Relaxed structures: ZrTiPt10

In ZrTiPt10, every Zr atom was replaced by Nb, Hf or Ta. Each began in the structure of ZrTiPt10, and the atoms and the lattice relaxed within its symmetry.

TiNbPt10 (C2/m), relaxed in PBEsol (Quantum ESPRESSO):
{"group": "C2/m", "cell": {"a": 7.776, "b": 7.922, "c": 6.18, "beta": 108.32}, "sites": [["Nb", "2a", 0, 0, 0], ["Pt", "4e", 0.25, 0.25, 0], ["Pt", "4i", 0.1686, 0.5, 0.6812], ["Pt", "4i", 0.172, 0, 0.681], ["Pt", "8j", 0.0824, 0.25, 0.3296], ["Ti", "2b", 0, 0.5, 0]]}

HfTiPt10 (C2/m), relaxed in PBEsol (Quantum ESPRESSO):
{"group": "C2/m", "cell": {"a": 7.8, "b": 7.938, "c": 6.211, "beta": 108.27}, "sites": [["Hf", "2a", 0, 0, 0], ["Pt", "4e", 0.25, 0.25, 0], ["Pt", "4i", 0.1663, 0.5, 0.6818], ["Pt", "4i", 0.1728, 0, 0.6765], ["Pt", "8j", 0.0834, 0.2514, 0.3328], ["Ti", "2b", 0, 0.5, 0]]}

TaTiPt10 (C2/m), relaxed in PBEsol (Quantum ESPRESSO):
{"group": "C2/m", "cell": {"a": 7.778, "b": 7.929, "c": 6.176, "beta": 108.34}, "sites": [["Pt", "4e", 0.25, 0.25, 0], ["Pt", "4i", 0.1689, 0.5, 0.6816], ["Pt", "4i", 0.172, 0, 0.6815], ["Pt", "8j", 0.0824, 0.2499, 0.3295], ["Ta", "2a", 0, 0, 0], ["Ti", "2b", 0, 0.5, 0]]}
